Relaxed structures: GdLuO3

The amount of Ca in GdLuO3 was varied, by putting it in place of one Lu atom in cells of 30 and 20 atoms. In each cell the atoms and the lattice relaxed.

Ca substituting for Lu in GdLuO3 (P3m1), 16.7% Ca, spin-polarized, relaxed in PBEsol (VASP):
{"group": "P31m", "cell": {"a": 6.297, "c": 11.481}, "sites": [["Ca", "1a", 0, 0, 0.626], ["Gd", "3c", 0, 0.665, 0.3799], ["Gd", "3c", 0, 0.6665, 0.8799], ["Lu", "1a", 0, 0, 0.1284], ["Lu", "2b", "1/3", "2/3", 0.1269], ["Lu", "2b", "1/3", "2/3", 0.6299], ["O", "1a", 0, 0, 0.3184], ["O", "1a", 0, 0, 0.8281], ["O", "2b", "1/3", "2/3", 0.315], ["O", "2b", "1/3", "2/3", 0.8223], ["O", "3c", 0, 0.3373, 0.004], ["O", "3c", 0, 0.3469, 0.4947], ["O", "3c", 0, 0.6536, 0.6748], ["O", "3c", 0, 0.6678, 0.1703]]}
